Relaxed structures: Sc2Ga2Al3N7

Biaxial strain was applied to Sc2Ga2Al3N7 in the (001) plane. Positive strain is tensile. Indices refer to the conventional cell of the ordered crystal (Cm). The atoms and the rest of the lattice relaxed, so that the only stress is the imposed one.

Sc2Ga2Al3N7 (Cm), -1.2% biaxial strain in the (001) plane, relaxed in PBEsol (VASP):
{"group": "Cm", "cell": {"a": 9.27, "b": 4.25, "c": 6.75, "beta": 98.71}, "sites": [["Al", "2a", 0.1421, 0, 0.4294], ["Al", "2a", 0.285, 0, 0.8574], ["Al", "2a", 0.4291, 0, 0.2859], ["Ga", "2a", 0.0023, 0, 0.0017], ["Ga", "2a", 0.3543, 0.5, 0.5705], ["N", "2a", 0.0815, 0, 0.7144], ["N", "2a", 0.1363, 0.5, 0.4235], ["N", "2a", 0.219, 0, 0.1439], ["N", "2a", 0.2945, 0.5, 0.8528], ["N", "2a", 0.3462, 0, 0.5604], ["N", "2a", 0.439, 0.5, 0.2976], ["N", "2a", 0.4872, 0, 0.0051], ["Sc", "2a", 0.0664, 0.5, 0.712], ["Sc", "2a", 0.2172, 0.5, 0.1452]]}

Sc2Ga2Al3N7 (Cm), -2.4% biaxial strain in the (001) plane, relaxed in PBEsol (VASP):
{"group": "Cm", "cell": {"a": 9.158, "b": 4.198, "c": 6.807, "beta": 98.78}, "sites": [["Al", "2a", 0.1419, 0, 0.4295], ["Al", "2a", 0.2847, 0, 0.8577], ["Al", "2a", 0.4291, 0, 0.2864], ["Ga", "2a", 0.0024, 0, 0.0024], ["Ga", "2a", 0.3547, 0.5, 0.5705], ["N", "2a", 0.0811, 0, 0.7136], ["N", "2a", 0.1368, 0.5, 0.4237], ["N", "2a", 0.2192, 0, 0.1439], ["N", "2a", 0.2942, 0.5, 0.8537], ["N", "2a", 0.3462, 0, 0.5597], ["N", "2a", 0.4388, 0.5, 0.2975], ["N", "2a", 0.4875, 0, 0.0043], ["Sc", "2a", 0.0666, 0.5, 0.7119], ["Sc", "2a", 0.2168, 0.5, 0.1451]]}

Sc2Ga2Al3N7 (Cm), -3.6% biaxial strain in the (001) plane, relaxed in PBEsol (VASP):
{"group": "Cm", "cell": {"a": 9.045, "b": 4.147, "c": 6.868, "beta": 98.78}, "sites": [["Al", "2a", 0.1418, 0, 0.4297], ["Al", "2a", 0.2842, 0, 0.8582], ["Al", "2a", 0.429, 0, 0.2872], ["Ga", "2a", 0.0024, 0, 0.0035], ["Ga", "2a", 0.3551, 0.5, 0.5703], ["N", "2a", 0.0809, 0, 0.7124], ["N", "2a", 0.1372, 0.5, 0.4239], ["N", "2a", 0.2195, 0, 0.1437], ["N", "2a", 0.294, 0.5, 0.8548], ["N", "2a", 0.3464, 0, 0.5586], ["N", "2a", 0.4387, 0.5, 0.2974], ["N", "2a", 0.4877, 0, 0.0033], ["Sc", "2a", 0.0668, 0.5, 0.712], ["Sc", "2a", 0.2163, 0.5, 0.145]]}

Sc2Ga2Al3N7 (Cm), -3.6% biaxial strain in the (001) plane, other dimensions held, relaxed in PBEsol (VASP):
{"group": "Cm", "cell": {"a": 9.045, "b": 4.147, "c": 6.689, "beta": 98.21}, "sites": [["Al", "2a", 0.1422, 0, 0.4288], ["Al", "2a", 0.2846, 0, 0.8569], ["Al", "2a", 0.429, 0, 0.2872], ["Ga", "2a", 0.0027, 0, 0.0028], ["Ga", "2a", 0.3546, 0.5, 0.5699], ["N", "2a", 0.081, 0, 0.7136], ["N", "2a", 0.1366, 0.5, 0.4238], ["N", "2a", 0.2194, 0, 0.1446], ["N", "2a", 0.2941, 0.5, 0.853], ["N", "2a", 0.3462, 0, 0.5603], ["N", "2a", 0.4389, 0.5, 0.2971], ["N", "2a", 0.4874, 0, 0.0051], ["Sc", "2a", 0.0663, 0.5, 0.7129], ["Sc", "2a", 0.217, 0.5, 0.1441]]}
